Relaxed structures: NaNb2O5

In NaNb2O5, a fraction x of the Na atoms was replaced by Li. Every composition used one cell of 16 atoms with 2 of these sites, and the atoms and the lattice relaxed.

NaNb2O5 (Cmmm), relaxed in PBEsol:
{"group": "Cmmm", "cell": {"a": 4.058, "b": 12.258, "c": 3.899}, "sites": [["Na", "2d", 0, 0, 0.5], ["Nb", "4i", 0, 0.3413, 0], ["O", "2b", 0, 0.5, 0], ["O", "4i", 0, 0.1649, 0], ["O", "4j", 0, 0.3445, 0.5]]}

LiNb2O5 (P2/m), relaxed in PBEsol:
{"group": "P2/m", "cell": {"a": 4.042, "b": 3.894, "c": 6.436, "beta": 108.3}, "sites": [["Li", "1b", 0, 0.5, 0], ["Nb", "2m", 0.3418, 0, 0.6835], ["O", "1d", 0.5, 0, 0], ["O", "2m", 0.1641, 0, 0.3284], ["O", "2n", 0.3459, 0.5, 0.6916]]}
